Relaxed structures: CoNi3Ge2

In CoNi3Ge2, every Ni atom was replaced by V, Pd or Ir. Each began in the structure of CoNi3Ge2, and the atoms and the lattice relaxed within its symmetry.

CoPd3Ge2 (P3m1), held on the lattice of CoNi3Ge2, relaxed in PBEsol (VASP):
{"group": "P3m1", "cell": {"a": 3.963, "c": 10.007}, "sites": [["Co", "1a", 0, 0, 0.6254], ["Co", "1b", "1/3", "2/3", 0.5025], ["Ge", "1a", 0, 0, 0.4023], ["Ge", "1a", 0, 0, 0.8601], ["Ge", "1c", "2/3", "1/3", 0.1232], ["Ge", "1c", "2/3", "1/3", 0.615], ["Pd", "1a", 0, 0, 0.1305], ["Pd", "1b", "1/3", "2/3", 0.2564], ["Pd", "1b", "1/3", "2/3", 0.7398], ["Pd", "1b", "1/3", "2/3", 0.9988], ["Pd", "1c", "2/3", "1/3", 0.3739], ["Pd", "1c", "2/3", "1/3", 0.8722]]}
